Relaxed structures: Al4C2Ge

Hydrostatic pressure was applied to Al4C2Ge. The atoms and the lattice relaxed at each pressure.

Al4C2Ge (R3m), at 4 GPa, relaxed in LDA (Quantum ESPRESSO):
{"group": "R3m", "cell": {"a": 3.171, "c": 32.215}, "sites": [["Al", "3a", 0, 0, 0.1128], ["Al", "3a", 0, 0, 0.3151], ["Al", "3a", 0, 0, 0.7103], ["Al", "3a", 0, 0, 0.8407], ["C", "3a", 0, 0, 0.0135], ["C", "3a", 0, 0, 0.77], ["Ge", "3a", 0, 0, 0.2378]]}

Al4C2Ge (R3m), at 8 GPa, relaxed in LDA (Quantum ESPRESSO):
{"group": "R3m", "cell": {"a": 3.147, "c": 31.708}, "sites": [["Al", "3a", 0, 0, 0.1133], ["Al", "3a", 0, 0, 0.3145], ["Al", "3a", 0, 0, 0.7103], ["Al", "3a", 0, 0, 0.8412], ["C", "3a", 0, 0, 0.0131], ["C", "3a", 0, 0, 0.7705], ["Ge", "3a", 0, 0, 0.2371]]}

Al4C2Ge (R3m), at 12 GPa, relaxed in LDA (Quantum ESPRESSO):
{"group": "R3m", "cell": {"a": 3.124, "c": 31.318}, "sites": [["Al", "3a", 0, 0, 0.1137], ["Al", "3a", 0, 0, 0.3141], ["Al", "3a", 0, 0, 0.7103], ["Al", "3a", 0, 0, 0.8414], ["C", "3a", 0, 0, 0.0129], ["C", "3a", 0, 0, 0.7709], ["Ge", "3a", 0, 0, 0.2367]]}

Al4C2Ge (R3m), at 16 GPa, relaxed in LDA (Quantum ESPRESSO):
{"group": "R3m", "cell": {"a": 3.102, "c": 31.028}, "sites": [["Al", "3a", 0, 0, 0.1139], ["Al", "3a", 0, 0, 0.3138], ["Al", "3a", 0, 0, 0.7102], ["Al", "3a", 0, 0, 0.8416], ["C", "3a", 0, 0, 0.0127], ["C", "3a", 0, 0, 0.7711], ["Ge", "3a", 0, 0, 0.2365]]}
